NiCo2SiSn (P-6m2)

This crystal was built from NiCo2SiGe (P-6m2; itself made from Co3Ge2 by substitution) by replacing Ge by Sn.

We optimised the atoms and lattice with plane-wave r2SCAN in our DFT code, keeping the symmetry. For comparison we relaxed it with the hybrid HSE06 (our DFT code) and PBEsol (our DFT code).

Computing times, on virtual CPUs of a shared Intel Xeon server
Method | k-points | One run
r2SCAN (our DFT code) | 11×11×8 | 76 s on 1 CPU
PBEsol (our DFT code) | 11×11×8 | 41 s on 1 CPU
LAK (VASP) | 11×11×8 | not given
HSE06 (our DFT code) | 9×9×7 | 68 s on 4 CPUs
HSE12s (our DFT code) | 9×9×7 | 68 s on 4 CPUs
RPA@r2SCAN (VASP) | n/a | not given
PBEsol+DMFT (w2dynamics) | 18×18×12 | not given
One run is the wall time to compute the 5-atom cell from scratch, at fixed geometry with those k-points, plus any analysis of its bands, orbitals and charges, which differs between methods. The RPA's time for a cell covers about twenty starts of its program, on the primitive cell and several k-meshes, which count as one run. DMFT's k-points and times are for primitive cells, which can have fewer atoms, and one run covers its bands and all the iterations of its loop.

The properties listed below are for a state with no moment on Co or Ni. HSE06 tends to make a metal's bands too wide and its moments too large, so a GGA is often nearer to measurement. The density of states is a broadened average over interpolated bands, and can be 20% or more from the value at the Fermi level itself. A review of the runs doubts the density of states, as the average over energy may be far from the value at the Fermi level itself, and can even change the other way.

The crystal is hexagonal (P-6m2). Its primitive cell in extended XYZ format, in Å:
5
Lattice="1.9094 -3.3071 0 1.9094 3.3071 0 0 0 5.2005" pbc="T T T"
Si 1.909 1.102 2.6
Co 1.909 -1.102 1.394
Co 1.909 -1.102 3.806
Ni 0 0 2.6
Sn 0 0 0

Property | Method and value
Formation energy (eV/atom) | r2SCAN gives −0.114, HSE06 gives 0.029, PBEsol gives −0.310
Volume per atom (Å³) | r2SCAN gives 13.14, HSE06 gives 12.97, PBEsol gives 13.03
Bulk modulus (GPa) | HSE06 gives 187, PBEsol gives 185
Density of states at E_F (states/eV per atom) | r2SCAN gives 0.73, HSE06 gives 0.27, PBEsol gives 0.79
Shear modulus (GPa) | HSE06 gives 76, PBEsol gives 72
Debye temperature from elasticity (K) | HSE06 gives 431, PBEsol gives 420

It has no band gap in r2SCAN, and the states at the Fermi level are mainly Co d. It has none in HSE06 or HSE12s either. Dynamical mean-field theory (PBEsol+DMFT in w2dynamics; U = 7.3 eV and J = 0.88 eV on Co d; U = 8.5 eV and J = 0.93 eV on Ni d) describes the paramagnet at 600 K. Such results depend on U and J. The paramagnet is a Fermi liquid. It has a mass enhancement of 1.5 and no large unscreened d moment.

At 0 K, r2SCAN finds no imaginary vibration at the zone centre, though the hybrid HSE12s in our DFT code finds it unstable, with imaginary vibration at the zone centre (down to 312i cm⁻¹). The RPA's numerical error is about 5 meV per atom in a crystal with a clear gap and 15 in one without, or at times three times that, so it doesn't resolve smaller differences. Its formation energies count from magnetic elements whose own energies can be 0.1 to 0.2 eV per atom off. In RPA@r2SCAN (VASP), at the r2SCAN geometry, this crystal's formation energy from the elements is −0.149 eV/atom.